Relaxed structures: Al3AsSb2

Biaxial strain was applied to Al3AsSb2 in the (001) plane. Positive strain is tensile. Indices refer to the conventional cell of the ordered crystal (I-4m2). The atoms and the rest of the lattice relaxed, so that the only stress is the imposed one.

Al3AsSb2 (I-4m2), relaxed in optB86b-vdW (VASP):
{"group": "I-4m2", "cell": {"a": 4.274, "c": 18.076}, "sites": [["Al", "2a", 0, 0, 0], ["Al", "4e", 0, 0, 0.3249], ["As", "2d", 0, 0.5, 0.75], ["Sb", "4f", 0, 0.5, 0.0876]]}

Al3AsSb2 (I-4m2), relaxed in TPSS (VASP):
{"group": "I-4m2", "cell": {"a": 4.276, "c": 18.09}, "sites": [["Al", "2a", 0, 0, 0], ["Al", "4e", 0, 0, 0.3249], ["As", "2d", 0, 0.5, 0.75], ["Sb", "4f", 0, 0.5, 0.0876]]}

Al3AsSb2 (I-4m2), -1.2% biaxial strain in the (001) plane, relaxed in r2SCAN (VASP):
{"group": "I-4m2", "cell": {"a": 4.205, "c": 18.226}, "sites": [["Al", "2a", 0, 0, 0], ["Al", "4e", 0, 0, 0.3248], ["As", "2d", 0, 0.5, 0.75], ["Sb", "4f", 0, 0.5, 0.0876]]}

Al3AsSb2 (I-4m2), -1.2% biaxial strain in the (001) plane, relaxed in PBEsol (Quantum ESPRESSO):
{"group": "I-4m2", "cell": {"a": 4.194, "c": 18.159}, "sites": [["Al", "2a", 0, 0, 0], ["Al", "4e", 0, 0, 0.3251], ["As", "2d", 0, 0.5, 0.75], ["Sb", "4f", 0, 0.5, 0.0874]]}

Al3AsSb2 (I-4m2), -1.2% biaxial strain in the (001) plane, relaxed in optB86b-vdW (VASP):
{"group": "I-4m2", "cell": {"a": 4.222, "c": 18.291}, "sites": [["Al", "2a", 0, 0, 0], ["Al", "4e", 0, 0, 0.325], ["As", "2d", 0, 0.5, 0.75], ["Sb", "4f", 0, 0.5, 0.0875]]}

Al3AsSb2 (I-4m2), -1.2% biaxial strain in the (001) plane, relaxed in TPSS (VASP):
{"group": "I-4m2", "cell": {"a": 4.225, "c": 18.3}, "sites": [["Al", "2a", 0, 0, 0], ["Al", "4e", 0, 0, 0.325], ["As", "2d", 0, 0.5, 0.75], ["Sb", "4f", 0, 0.5, 0.0875]]}

Al3AsSb2 (I-4m2), -2.4% biaxial strain in the (001) plane, relaxed in r2SCAN (VASP):
{"group": "I-4m2", "cell": {"a": 4.154, "c": 18.427}, "sites": [["Al", "2a", 0, 0, 0], ["Al", "4e", 0, 0, 0.3249], ["As", "2d", 0, 0.5, 0.75], ["Sb", "4f", 0, 0.5, 0.0875]]}

Al3AsSb2 (I-4m2), -2.4% biaxial strain in the (001) plane, relaxed in PBEsol (Quantum ESPRESSO):
{"group": "I-4m2", "cell": {"a": 4.143, "c": 18.37}, "sites": [["Al", "2a", 0, 0, 0], ["Al", "4e", 0, 0, 0.3252], ["As", "2d", 0, 0.5, 0.75], ["Sb", "4f", 0, 0.5, 0.0873]]}

Al3AsSb2 (I-4m2), -2.4% biaxial strain in the (001) plane, relaxed in optB86b-vdW (VASP):
{"group": "I-4m2", "cell": {"a": 4.171, "c": 18.502}, "sites": [["Al", "2a", 0, 0, 0], ["Al", "4e", 0, 0, 0.3251], ["As", "2d", 0, 0.5, 0.75], ["Sb", "4f", 0, 0.5, 0.0874]]}

Al3AsSb2 (I-4m2), -2.4% biaxial strain in the (001) plane, relaxed in TPSS (VASP):
{"group": "I-4m2", "cell": {"a": 4.174, "c": 18.505}, "sites": [["Al", "2a", 0, 0, 0], ["Al", "4e", 0, 0, 0.325], ["As", "2d", 0, 0.5, 0.75], ["Sb", "4f", 0, 0.5, 0.0874]]}

Al3AsSb2 (I-4m2), -3.6% biaxial strain in the (001) plane, relaxed in r2SCAN (VASP):
{"group": "I-4m2", "cell": {"a": 4.103, "c": 18.624}, "sites": [["Al", "2a", 0, 0, 0], ["Al", "4e", 0, 0, 0.325], ["As", "2d", 0, 0.5, 0.75], ["Sb", "4f", 0, 0.5, 0.0874]]}

Al3AsSb2 (I-4m2), -3.6% biaxial strain in the (001) plane, relaxed in PBEsol (Quantum ESPRESSO):
{"group": "I-4m2", "cell": {"a": 4.092, "c": 18.578}, "sites": [["Al", "2a", 0, 0, 0], ["Al", "4e", 0, 0, 0.3253], ["As", "2d", 0, 0.5, 0.75], ["Sb", "4f", 0, 0.5, 0.0873]]}

Al3AsSb2 (I-4m2), -3.6% biaxial strain in the (001) plane, relaxed in optB86b-vdW (VASP):
{"group": "I-4m2", "cell": {"a": 4.12, "c": 18.708}, "sites": [["Al", "2a", 0, 0, 0], ["Al", "4e", 0, 0, 0.3251], ["As", "2d", 0, 0.5, 0.75], ["Sb", "4f", 0, 0.5, 0.0874]]}

Al3AsSb2 (I-4m2), -3.6% biaxial strain in the (001) plane, relaxed in TPSS (VASP):
{"group": "I-4m2", "cell": {"a": 4.122, "c": 18.707}, "sites": [["Al", "2a", 0, 0, 0], ["Al", "4e", 0, 0, 0.3251], ["As", "2d", 0, 0.5, 0.75], ["Sb", "4f", 0, 0.5, 0.0874]]}

Al3AsSb2 (I-4m2), -3.6% biaxial strain in the (001) plane, other dimensions held, relaxed in r2SCAN (VASP):
{"group": "I-4m2", "cell": {"a": 4.103, "c": 18.021}, "sites": [["Al", "2a", 0, 0, 0], ["Al", "4e", 0, 0, 0.3246], ["As", "2d", 0, 0.5, 0.75], ["Sb", "4f", 0, 0.5, 0.0876]]}

Al3AsSb2 (I-4m2), -3.6% biaxial strain in the (001) plane, other dimensions held, relaxed in PBEsol (Quantum ESPRESSO):
{"group": "I-4m2", "cell": {"a": 4.092, "c": 17.943}, "sites": [["Al", "2a", 0, 0, 0], ["Al", "4e", 0, 0, 0.3249], ["As", "2d", 0, 0.5, 0.75], ["Sb", "4f", 0, 0.5, 0.0875]]}

Al3AsSb2 (I-4m2), -3.6% biaxial strain in the (001) plane, other dimensions held, relaxed in optB86b-vdW (VASP):
{"group": "I-4m2", "cell": {"a": 4.12, "c": 18.076}, "sites": [["Al", "2a", 0, 0, 0], ["Al", "4e", 0, 0, 0.3247], ["As", "2d", 0, 0.5, 0.75], ["Sb", "4f", 0, 0.5, 0.0876]]}

Al3AsSb2 (I-4m2), -3.6% biaxial strain in the (001) plane, other dimensions held, relaxed in TPSS (VASP):
{"group": "I-4m2", "cell": {"a": 4.122, "c": 18.09}, "sites": [["Al", "2a", 0, 0, 0], ["Al", "4e", 0, 0, 0.3247], ["As", "2d", 0, 0.5, 0.75], ["Sb", "4f", 0, 0.5, 0.0876]]}
